Relaxed structures: CoFe

Biaxial strain was applied to CoFe in the (010) plane. Positive strain is tensile. Indices refer to the conventional cell of the ordered crystal (Cmm2). On the cubic axes of the simpler crystal in which Fe and Co aren't told apart, (010) is of the type {110}. The atoms and the rest of the lattice relaxed, so that the only stress is the imposed one.

CoFe (Cmm2), spin-polarized, relaxed in PBEsol (VASP):
{"group": "Cmm2", "cell": {"a": 2.784, "b": 3.96, "c": 11.825}, "sites": [["Co", "2a", 0, 0, 0.3337], ["Co", "2a", 0, 0, 0.6656], ["Co", "2b", 0, 0.5, 0.1677], ["Fe", "2a", 0, 0, 0.0016], ["Fe", "2b", 0, 0.5, 0.499], ["Fe", "2b", 0, 0.5, 0.8325]]}

CoFe (Cmm2), +1.5% biaxial strain in the (010) plane, spin-polarized, relaxed in PBEsol (VASP):
{"group": "Cmm2", "cell": {"a": 2.825, "b": 3.913, "c": 12.002}, "sites": [["Co", "2a", 0, 0, 0.3335], ["Co", "2a", 0, 0, 0.6655], ["Co", "2b", 0, 0.5, 0.1678], ["Fe", "2a", 0, 0, 0.0017], ["Fe", "2b", 0, 0.5, 0.499], ["Fe", "2b", 0, 0.5, 0.8325]]}

CoFe (Cmm2), +3% biaxial strain in the (010) plane, spin-polarized, relaxed in PBEsol (VASP):
{"group": "Cmm2", "cell": {"a": 2.867, "b": 3.867, "c": 12.179}, "sites": [["Co", "2a", 0, 0, 0.3333], ["Co", "2a", 0, 0, 0.6655], ["Co", "2b", 0, 0.5, 0.1681], ["Fe", "2a", 0, 0, 0.0018], ["Fe", "2b", 0, 0.5, 0.4989], ["Fe", "2b", 0, 0.5, 0.8324]]}

CoFe (Cmm2), +4.5% biaxial strain in the (010) plane, spin-polarized, relaxed in PBEsol (VASP):
{"group": "Cmm2", "cell": {"a": 2.909, "b": 3.821, "c": 12.357}, "sites": [["Co", "2a", 0, 0, 0.3331], ["Co", "2a", 0, 0, 0.6653], ["Co", "2b", 0, 0.5, 0.1684], ["Fe", "2a", 0, 0, 0.0019], ["Fe", "2b", 0, 0.5, 0.4988], ["Fe", "2b", 0, 0.5, 0.8325]]}

CoFe (Cmm2), +4.5% biaxial strain in the (010) plane, other dimensions held, spin-polarized, relaxed in PBEsol (VASP):
{"group": "Cmm2", "cell": {"a": 2.909, "b": 3.96, "c": 12.357}, "sites": [["Co", "2a", 0, 0, 0.3335], ["Co", "2a", 0, 0, 0.6654], ["Co", "2b", 0, 0.5, 0.1679], ["Fe", "2a", 0, 0, 0.0019], ["Fe", "2b", 0, 0.5, 0.499], ["Fe", "2b", 0, 0.5, 0.8322]]}
